MgY2Cd (P4mm)

This crystal was built from MgY2Ag (P4mm) by replacing Ag by Cd.

How was it computed?
r2SCAN: meta-GGA DFT (our DFT code), gave the structure
PBEsol: plane-wave DFT (our DFT code), relaxed for itself

Computing times, on virtual CPUs of a shared AMD EPYC server
Method | k-points | One run
r2SCAN (our DFT code) | 10×10×5 | 58 s on 1 CPU
PBEsol (our DFT code) | 10×10×5 | 32 s on 1 CPU
LAK (VASP) | 10×10×5 | not given
HSE06 (our DFT code) | 8×8×4 | 1.7 min on 2 CPUs
One run is the wall time to compute the 4-atom cell from scratch, at fixed geometry with those k-points, plus any analysis of its bands, orbitals and charges, which differs between methods.

The cell's proportions changed by 26% as it relaxed. The plasma energy is the unscreened one, from the bands' slopes on the Fermi surface, which was sampled on a fine grid of its own, and not on the k-mesh. It is not the plasmon's energy, which is shifted by transitions between bands. Among metals that have been measured, Drude fits to optical data mostly come within 10% of such values for simple and noble metals. They are up to about 40% lower for transition metals and their compounds, and lower still for strongly correlated ones. The mean over directions is a root mean square. The resistivity is only the part that phonons cause in a perfect, ordered crystal, by the Boltzmann equation with harmonic phonons and no thermal expansion. In tests, half of 74 compounds measured 1.1 to 2 times r2SCAN's value, or 1.2 to 2.1 times PBEsol's, in part from their defects. A quarter measured more, carbides often several times as much, and a few about a third less than was computed. The mean over directions is the inverse of the mean conductivity, and is near a polycrystal's value.

Where are the atoms?
The crystal is tetragonal (P4mm). Its primitive cell in fractional coordinates:
a, b, c = 3.459, 3.459, 9.072 Å; α, β, γ = 90°, 90°, 90°
Mg 0 0 0.5688
Y 0 0 0.004
Y 0.5 0.5 0.3033
Cd 0.5 0.5 0.765

What does the calculation predict?
Method | Formation energy (eV/atom) | Volume per atom (Å³) | Resistivity from phonons at 300 K (mean over directions), in μΩ cm | Drude plasma energy (mean over directions), in eV
r2SCAN | −0.150 | 27.13 | 41 | 4.12
PBEsol | −0.142 | 25.98 | 41 | 4.06

It has no band gap in r2SCAN, and the states at the Fermi level are mainly Y d. It has none in HSE06 either.

What is known of its stability?
At 0 K, r2SCAN finds no imaginary vibration in a supercell of 128 atoms.